Zr3PtS8 (P-3m1)

Zr3PtS8 was modelled from Hf3PtSe8 (P-3m1; itself made from HfSe2 by substitution) by replacing Se by S, then replacing Hf by Zr.

How was it computed?
Structure relaxed by HSE06+D3 in the program VASP. Also run on that structure: GLLB-SC (GPAW) and TASK (GPAW). Relaxed separately: r2SCAN+D3(BJ) (VASP).

Computing times, on virtual CPUs of a shared AMD EPYC server
Method | k-points | One run
HSE06+D3 (VASP) | 5×5×1 | not given
r2SCAN+D3(BJ) (VASP) | 10×10×2 | not given
GLLB-SC (GPAW) | 10×10×2 | 7.6 min on 2 CPUs
TASK (GPAW) | 10×10×2 | 3.8 min on 6 CPUs
SCAN0 (VASP) | 6×6×1 | not given
One run is the wall time to compute the 12-atom cell from scratch, at fixed geometry with those k-points, plus any analysis of its bands, orbitals and charges, which differs between methods. Semilocal runs correct the energies, forces and stresses of HSE06+D3 (VASP) for a coarse k-mesh, and a single run's time leaves them out.

Spin-orbit coupling is left out of the properties listed below, though the crystal holds Pt. The formation energy's elemental references include the S8 molecule. HSE06+D3 (VASP): In tests on layered crystals, this functional mostly had a layer's own lattice within 1%, but put the layers 2 to 3% too far apart. TASK is a meta-GGA for band gaps, whose exchange depends strongly on the kinetic energy density, with LDA correlation. The HSE06+D3 k-mesh is coarse, which can put its gap about 0.05 eV off.

Where are the atoms?
The crystal is trigonal (P-3m1). Its primitive cell in extended XYZ format, in Å:
12
Lattice="-1.8102 -3.1353 0 3.6204 0 0 0 0 23.2089" pbc="T T T"
S 0 -2.09 4.112
S 1.81 -1.045 1.162
S 0 -2.09 10.148
S 1.81 -1.045 7.025
S 0 -2.09 16.184
S 1.81 -1.045 13.061
S 0 -2.09 22.047
S 1.81 -1.045 19.097
Zr 0 0 5.569
Zr 0 0 11.604
Zr 0 0 17.64
Pt 0 0 0

Zr has 6 S at 2.55 Å; Pt has 6 S at 2.39 Å.

What does the calculation predict?
Property | Method and value
Band gap (eV) | HSE06+D3 gives 1.40, r2SCAN+D3(BJ) gives 0.84, GLLB-SC gives 1.56, TASK gives 1.25
Formation energy (eV/atom) | r2SCAN+D3(BJ) gives −1.520
Volume per atom (Å³) | HSE06+D3 gives 21.95, r2SCAN+D3(BJ) gives 21.58
Harmonic-mean electron mass (m_e) | r2SCAN+D3(BJ) gives 0.650, TASK gives 0.690
Harmonic-mean hole mass (m_e) | r2SCAN+D3(BJ) gives 1.22, TASK gives 1.84

In HSE06+D3 the gap is indirect. SCAN0 typically makes a semiconductor's gap 0.7 eV too wide. The hybrid SCAN0 in the program VASP disagrees on the band gap, giving 2.27 eV.